Computed properties of ScGaSb2 (C2221)

This crystal was built from LaGaSb2 (C2221) by replacing La by Sc.

The geometry is from PBEsol (VASP, 450 eV cutoff) under symmetry constraints. Values from the machine-learned potential PET-OMat-S follow a separate relaxation.

Computing times, on virtual CPUs of a shared server
Method | k-points | One run
PBEsol (VASP) | 9×9×9 | 3.8 min on 2 CPUs
PET-OMat-S | n/a | under 1 s on 1 CPU
One run is the wall time to compute the 8-atom cell from scratch, at fixed geometry with those k-points, plus any analysis of its bands, orbitals and charges, which differs between methods.

The density of states is a broadened average over interpolated bands, and can be 20% or more from the value at the Fermi level itself. In a related crystal, the density of states at E_F still moved on a denser k-mesh.

Method | Formation energy (eV/atom) | Volume per atom (Å³) | Density of states at E_F (states/eV per atom)
PBEsol | −0.488 | 22.78 | 0.25
PET-OMat-S | −0.432 | 23.85 | n/a

It has no band gap in PBEsol, and the states at the Fermi level are mainly Sb p and Sc d.

At 0 K, PET-OMat-S finds a vibration that is very soft or unstable.

The crystal is orthorhombic (C2221). Its primitive cell in fractional coordinates:
a, b, c = 4.161, 4.226, 10.57 Å; α, β, γ = 90°, 78.65°, 90°
Ga 0.1616 0 0
Ga 0.8384 0.5 0
Sb 0.4006 0.25 0.1989
Sb 0.5994 0.75 0.8011
Sb 0.7502 0.25 0.4995
Sb 0.2498 0.75 0.5005
Sc 0.1387 0.25 0.7227
Sc 0.8613 0.75 0.2773